Relaxed structures: Cd2SSe

In Cd2SSe, one Se atom in 8 was replaced by P or Sb. All runs used one cell of 32 atoms, in which the atoms and the lattice relaxed.

P substituting for Se in Cd2SSe (P-4m2), 1 in 8, relaxed in r2SCAN:
{"group": "I-42m", "cell": {"a": 11.964, "c": 12.003}, "sites": [["Cd", "8i", 0.1178, 0.1178, 0.8741], ["Cd", "8i", 0.1255, 0.1255, 0.3683], ["Cd", "16j", 0.125, 0.3738, 0.1311], ["P", "2a", 0, 0, 0], ["S", "16j", 0.0011, 0.2496, 0.7499], ["Se", "2b", 0, 0, 0.5], ["Se", "4c", 0, 0.5, 0], ["Se", "8i", 0.2487, 0.2487, 0.9986]]}

P substituting for Se in Cd2SSe (P-4m2), 1 in 8, relaxed in PBEsol:
{"group": "I-42m", "cell": {"a": 11.86, "c": 11.889}, "sites": [["Cd", "8i", 0.1179, 0.1179, 0.8743], ["Cd", "8i", 0.1254, 0.1254, 0.3679], ["Cd", "16j", 0.1251, 0.3738, 0.1313], ["P", "2a", 0, 0, 0], ["S", "16j", 0.0012, 0.2496, 0.7502], ["Se", "2b", 0, 0, 0.5], ["Se", "4c", 0, 0.5, 0], ["Se", "8i", 0.2489, 0.2489, 0.9985]]}

Sb substituting for Se in Cd2SSe (P-4m2), 1 in 8, relaxed in r2SCAN:
{"group": "I-42m", "cell": {"a": 12.025, "c": 12.126}, "sites": [["Cd", "8i", 0.1249, 0.1249, 0.3698], ["Cd", "8i", 0.1272, 0.1272, 0.8608], ["Cd", "16j", 0.1227, 0.3729, 0.1293], ["S", "16j", 0, 0.2528, 0.7455], ["Sb", "2a", 0, 0, 0], ["Se", "2b", 0, 0, 0.5], ["Se", "4c", 0, 0.5, 0], ["Se", "8i", 0.2496, 0.2496, 0.9993]]}

Sb substituting for Se in Cd2SSe (P-4m2), 1 in 8, relaxed in PBEsol:
{"group": "I-42m", "cell": {"a": 11.918, "c": 12.015}, "sites": [["Cd", "8i", 0.125, 0.125, 0.3696], ["Cd", "8i", 0.1272, 0.1272, 0.8607], ["Cd", "16j", 0.1227, 0.3729, 0.1295], ["S", "16j", 0, 0.2527, 0.7457], ["Sb", "2a", 0, 0, 0], ["Se", "2b", 0, 0, 0.5], ["Se", "4c", 0, 0.5, 0], ["Se", "8i", 0.2495, 0.2495, 0.9993]]}
